Relaxed structures: Mg2Hf2Pt3

In Mg2Hf2Pt3, a fraction x of the Mg atoms was replaced by Cd. Every composition used one cell of 14 atoms with 4 of these sites, and the atoms and the lattice relaxed.

Mg2Hf2Pt3 (Cm), relaxed in r2SCAN:
{"group": "Cm", "cell": {"a": 7.824, "b": 4.516, "c": 7.778, "beta": 109.62}, "sites": [["Hf", "2a", 0.2434, 0, 0.7299], ["Hf", "2a", 0.2485, 0.5, 0.2458], ["Mg", "2a", 0.4941, 0, 0.4821], ["Mg", "2a", 0.499, 0.5, 0.9973], ["Pt", "2a", 0.1216, 0.5, 0.8649], ["Pt", "2a", 0.3704, 0, 0.1116], ["Pt", "2a", 0.3715, 0.5, 0.6142]]}

Mg2Hf2Pt3 (started in Cm), relaxed in PBEsol (doubtful: it relaxed to a cell whose proportions differ from the given one's by over 8%):
{"group": "R3m", "cell": {"a": 4.5, "c": 21.845}, "sites": [["Hf", "3a", 0, 0, 0.2513], ["Hf", "3a", 0, 0, 0.757], ["Mg", "3a", 0, 0, 0.0001], ["Mg", "3a", 0, 0, 0.5064], ["Pt", "3a", 0, 0, 0.1281], ["Pt", "3a", 0, 0, 0.3784], ["Pt", "3a", 0, 0, 0.6301]]}

Mg2Hf2Pt3 (Cm), relaxed in HSE06:
{"group": "Cm", "cell": {"a": 7.822, "b": 4.524, "c": 7.761, "beta": 109.59}, "sites": [["Hf", "2a", 0.2426, 0, 0.7283], ["Hf", "2a", 0.2489, 0.5, 0.2461], ["Mg", "2a", 0.4936, 0, 0.4817], ["Mg", "2a", 0.4996, 0.5, 0.9982], ["Pt", "2a", 0.1217, 0.5, 0.8652], ["Pt", "2a", 0.3701, 0, 0.1092], ["Pt", "2a", 0.3721, 0.5, 0.6172]]}

Mg3CdHf4Pt6 (Pm), relaxed in HSE06:
{"group": "Pm", "cell": {"a": 7.784, "b": 4.539, "c": 7.867, "beta": 109.75}, "sites": [["Cd", "1a", 0.003, 0, 0.0012], ["Hf", "1a", 0.2459, 0, 0.7484], ["Hf", "1a", 0.7283, 0, 0.2425], ["Hf", "1b", 0.2442, 0.5, 0.2478], ["Hf", "1b", 0.7322, 0.5, 0.7447], ["Mg", "1a", 0.4816, 0, 0.4946], ["Mg", "1b", 0.4824, 0.5, 0.9934], ["Mg", "1b", 0.9977, 0.5, 0.499], ["Pt", "1a", 0.1118, 0, 0.3763], ["Pt", "1a", 0.613, 0, 0.87], ["Pt", "1a", 0.8613, 0, 0.6152], ["Pt", "1b", 0.1159, 0.5, 0.865], ["Pt", "1b", 0.6145, 0.5, 0.3729], ["Pt", "1b", 0.8598, 0.5, 0.1262]]}

MgCdHf2Pt3 (Pm), relaxed in PBEsol (doubtful: it relaxed to a cell whose proportions differ from the given one's by over 8%):
{"group": "Pm", "cell": {"a": 7.753, "b": 4.517, "c": 7.845, "beta": 109.89}, "sites": [["Cd", "1a", 0.0061, 0, 0.0017], ["Cd", "1a", 0.4779, 0, 0.4941], ["Hf", "1a", 0.2476, 0, 0.7476], ["Hf", "1a", 0.7262, 0, 0.2437], ["Hf", "1b", 0.2443, 0.5, 0.2485], ["Hf", "1b", 0.7308, 0.5, 0.7432], ["Mg", "1b", 0.4815, 0.5, 0.9931], ["Mg", "1b", 0.9989, 0.5, 0.4993], ["Pt", "1a", 0.103, 0, 0.3736], ["Pt", "1a", 0.6158, 0, 0.8772], ["Pt", "1a", 0.8667, 0, 0.6184], ["Pt", "1b", 0.117, 0.5, 0.8648], ["Pt", "1b", 0.6162, 0.5, 0.3677], ["Pt", "1b", 0.8596, 0.5, 0.1244]]}

MgCdHf2Pt3 (Pm), relaxed in HSE06:
{"group": "Pm", "cell": {"a": 7.797, "b": 4.544, "c": 7.887, "beta": 109.84}, "sites": [["Cd", "1a", 0.004, 0, 0.0012], ["Cd", "1a", 0.4786, 0, 0.494], ["Hf", "1a", 0.2473, 0, 0.7478], ["Hf", "1a", 0.7266, 0, 0.2435], ["Hf", "1b", 0.2443, 0.5, 0.2486], ["Hf", "1b", 0.7308, 0.5, 0.7432], ["Mg", "1b", 0.4823, 0.5, 0.9935], ["Mg", "1b", 0.9973, 0.5, 0.4987], ["Pt", "1a", 0.103, 0, 0.3737], ["Pt", "1a", 0.616, 0, 0.8773], ["Pt", "1a", 0.8673, 0, 0.6183], ["Pt", "1b", 0.1164, 0.5, 0.8647], ["Pt", "1b", 0.6175, 0.5, 0.3679], ["Pt", "1b", 0.8601, 0.5, 0.1248]]}

MgCd3Hf4Pt6 (Pm), relaxed in PBEsol (doubtful: it relaxed to a cell whose proportions differ from the given one's by over 8%):
{"group": "Pm", "cell": {"a": 7.772, "b": 4.537, "c": 7.857, "beta": 109.66}, "sites": [["Cd", "1a", 0.0023, 0, 0.0012], ["Cd", "1b", 0.0044, 0.5, 0.501], ["Cd", "1b", 0.4799, 0.5, 0.9944], ["Hf", "1a", 0.2435, 0, 0.7493], ["Hf", "1a", 0.7315, 0, 0.2421], ["Hf", "1b", 0.2451, 0.5, 0.2468], ["Hf", "1b", 0.7309, 0.5, 0.7455], ["Mg", "1a", 0.4813, 0, 0.4933], ["Pt", "1a", 0.121, 0, 0.3735], ["Pt", "1a", 0.6116, 0, 0.8639], ["Pt", "1a", 0.8549, 0, 0.6165], ["Pt", "1b", 0.1097, 0.5, 0.8701], ["Pt", "1b", 0.6133, 0.5, 0.3772], ["Pt", "1b", 0.8622, 0.5, 0.1223]]}

MgCd3Hf4Pt6 (Pm), relaxed in HSE06:
{"group": "Pm", "cell": {"a": 7.816, "b": 4.568, "c": 7.91, "beta": 109.7}, "sites": [["Cd", "1a", 0.0014, 0, 0.0008], ["Cd", "1b", 0.0024, 0.5, 0.5004], ["Cd", "1b", 0.4802, 0.5, 0.9944], ["Hf", "1a", 0.2437, 0, 0.7485], ["Hf", "1a", 0.732, 0, 0.2427], ["Hf", "1b", 0.2452, 0.5, 0.2477], ["Hf", "1b", 0.7303, 0.5, 0.745], ["Mg", "1a", 0.4824, 0, 0.4937], ["Pt", "1a", 0.1209, 0, 0.3735], ["Pt", "1a", 0.6123, 0, 0.8641], ["Pt", "1a", 0.8555, 0, 0.617], ["Pt", "1b", 0.1094, 0.5, 0.8698], ["Pt", "1b", 0.6135, 0.5, 0.3773], ["Pt", "1b", 0.8625, 0.5, 0.1222]]}

Cd2Hf2Pt3 (Cm), relaxed in r2SCAN:
{"group": "Cm", "cell": {"a": 7.912, "b": 4.572, "c": 7.833, "beta": 109.63}, "sites": [["Cd", "2a", 0.001, 0, 0.0025], ["Cd", "2a", 0.4931, 0, 0.4799], ["Hf", "2a", 0.2435, 0, 0.731], ["Hf", "2a", 0.2483, 0.5, 0.2444], ["Pt", "2a", 0.1204, 0.5, 0.8619], ["Pt", "2a", 0.3711, 0, 0.1122], ["Pt", "2a", 0.3712, 0.5, 0.614]]}

Cd2Hf2Pt3 (Cm), relaxed in PBEsol (doubtful: it relaxed to a cell whose proportions differ from the given one's by over 8%):
{"group": "Cm", "cell": {"a": 7.868, "b": 4.546, "c": 7.77, "beta": 109.67}, "sites": [["Cd", "2a", 0.0017, 0, 0.0046], ["Cd", "2a", 0.4928, 0, 0.4789], ["Hf", "2a", 0.2427, 0, 0.7287], ["Hf", "2a", 0.2486, 0.5, 0.2454], ["Pt", "2a", 0.1204, 0.5, 0.8618], ["Pt", "2a", 0.3705, 0, 0.11], ["Pt", "2a", 0.3719, 0.5, 0.6163]]}

Cd2Hf2Pt3 (Cm), relaxed in HSE06:
{"group": "Cm", "cell": {"a": 7.924, "b": 4.581, "c": 7.819, "beta": 109.69}, "sites": [["Cd", "2a", 0.001, 0, 0.0029], ["Cd", "2a", 0.493, 0, 0.4796], ["Hf", "2a", 0.243, 0, 0.7294], ["Hf", "2a", 0.2485, 0.5, 0.2449], ["Pt", "2a", 0.1208, 0.5, 0.8625], ["Pt", "2a", 0.3702, 0, 0.1099], ["Pt", "2a", 0.372, 0.5, 0.6166]]}
